Crystal record: C18H8N4Se2 (C2/m)

C18H8N4Se2 was modelled from C18H8N4O2 (C2/m) by replacing O by Se.

Method
The geometry is from r2SCAN+D3(BJ) (500 eV cutoff) under symmetry constraints. Single-point runs followed with the hybrid HSE06+D3(BJ). Values from rVV10 follow a separate relaxation.

Computing times, on virtual CPUs of a shared AMD EPYC server
Method | k-points | One run
r2SCAN+D3(BJ) | 4×4×9 | 3 min on 2 CPUs
rVV10 | 4×4×9 | 2.3 min on 1 CPU
r2SCAN+D3(BJ)-ATM | 4×4×9 | 2.3 min on 1 CPU
HSE06+D3(BJ) | 4×4×9 | 4.4 min on 8 CPUs
One run is the wall time to compute the 32-atom cell from scratch, at fixed geometry with those k-points, plus any analysis of its bands, orbitals and charges, which differs between methods.

An atom moved by 0.9 Å as the cell relaxed, so its bonds may not be those that it was built with. The cell's proportions changed by 30% as it relaxed. The formation energy's elemental references include diamond-cubic C. HSE06+D3(BJ) tends to make a metal's bands too wide and its moments too large, so a GGA is often nearer to measurement. The density of states is a broadened average over interpolated bands, and can be 20% or more from the value at the Fermi level itself.

Properties
Method | Formation energy (eV/atom) | Volume per atom (Å³) | Density of states within 0.4 eV of E_F (states/eV per atom)
r2SCAN+D3(BJ) | 0.124 | 10.47 | 0.12
HSE06+D3(BJ) | n/a | n/a | 0.06
rVV10 | 0.084 | 10.58 | 0.16

It has no band gap in r2SCAN+D3(BJ), and the states at the Fermi level are mainly C p and Se p. It has none in HSE06+D3(BJ) either.

Stability
In r2SCAN+D3(BJ) it is unstable against its elements.

Structure
data_C18H8N4Se2
_symmetry_space_group_name_H-M 'C2/m'
_symmetry_Int_Tables_number 12
_cell_length_a 11.448
_cell_length_b 18.019
_cell_length_c 3.293
_cell_angle_alpha 90
_cell_angle_beta 99.34
_cell_angle_gamma 90
loop_
_atom_site_label
_atom_site_fract_x
_atom_site_fract_y
_atom_site_fract_z
H1 0.2845 0.1387 0.2345
H2 0.1062 0.1182 0.6681
C1 0.3737 0 0.3677
C2 0.4363 0.0686 0.4286
C3 0.3783 0.1368 0.3515
C4 0.0618 0.2961 0.5814
C5 0.0609 0.1706 0.5922
N1 0.378 0.2688 0.3251
Se1 0.2077 0 0.2329